LaY4Ag (P4/mmm)

The starting structure is a calculated one from the Alexandria database (agm005906126).

The geometry is from PBEsol (420 eV cutoff) under symmetry constraints. Values from the hybrid HSE06 follow a separate relaxation.

Computing times, on virtual CPUs of a shared AMD EPYC server
Method | k-points | One run
PBEsol | 10×10×3 | 34 s on 1 CPU
r2SCAN | 10×10×3 | 44 s on 1 CPU
HSE06 | 8×8×3 | 48 s on 4 CPUs
HSEsol+SOC | 8×8×3 | 2.2 min on 16 CPUs
One run is the wall time to compute the 6-atom cell from scratch, at fixed geometry with those k-points, plus any analysis of its bands, orbitals and charges, which differs between methods.

The plasma energy is the unscreened one, from the bands' slopes on the Fermi surface, which was sampled on a fine grid of its own, and not on the k-mesh. It is not the plasmon's energy, which is shifted by transitions between bands. Among metals that have been measured, Drude fits to optical data mostly come within 10% of such values for simple and noble metals. They are up to about 40% lower for transition metals and their compounds, and lower still for strongly correlated ones. The mean over directions is a root mean square. The resistivity is only the part that phonons cause in a perfect, ordered crystal, by the Boltzmann equation with harmonic phonons and no thermal expansion. In tests, half of 74 compounds measured 1.1 to 2 times r2SCAN's value, or 1.2 to 2.1 times PBEsol's, in part from their defects. A quarter measured more, carbides often several times as much, and a few about a third less than was computed. With a mean free path under about 3 nm a real metal's resistivity begins to saturate. That is left out, and may be why PBEsol puts titanium's and vanadium's about 25% high. The mean over directions is the inverse of the mean conductivity, and is near a polycrystal's value. HSE06 tends to make a metal's bands too wide and its moments too large, so a GGA is often nearer to measurement.

The crystal is tetragonal (P4/mmm). Its primitive cell in extended XYZ format, in Å:
6
Lattice="3.5762 0 0 0 3.5762 0 0 0 13.6221" pbc="T T T"
Y 0 0 5.016
Y 0 0 8.606
Y 1.788 1.788 2.51
Y 1.788 1.788 11.112
Ag 1.788 1.788 6.811
La 0 0 0

Property | Method and value
Formation energy (eV/atom) | PBEsol gives −0.078, HSE06 gives −0.066
Volume per atom (Å³) | PBEsol gives 29.04, HSE06 gives 31.68
Resistivity from phonons at 300 K (mean over directions), in μΩ cm | PBEsol gives 82.3
Drude plasma energy (mean over directions), in eV | PBEsol gives 3.26

It has no band gap in PBEsol, and the states at the Fermi level are mainly Y d. It has none in HSE06 or HSEsol+SOC either.

At 0 K, PBEsol finds no imaginary vibration in a supercell of 192 atoms, though r2SCAN in a DFT program finds an imaginary vibration in a supercell of 192 atoms, which may only come from too few k-points.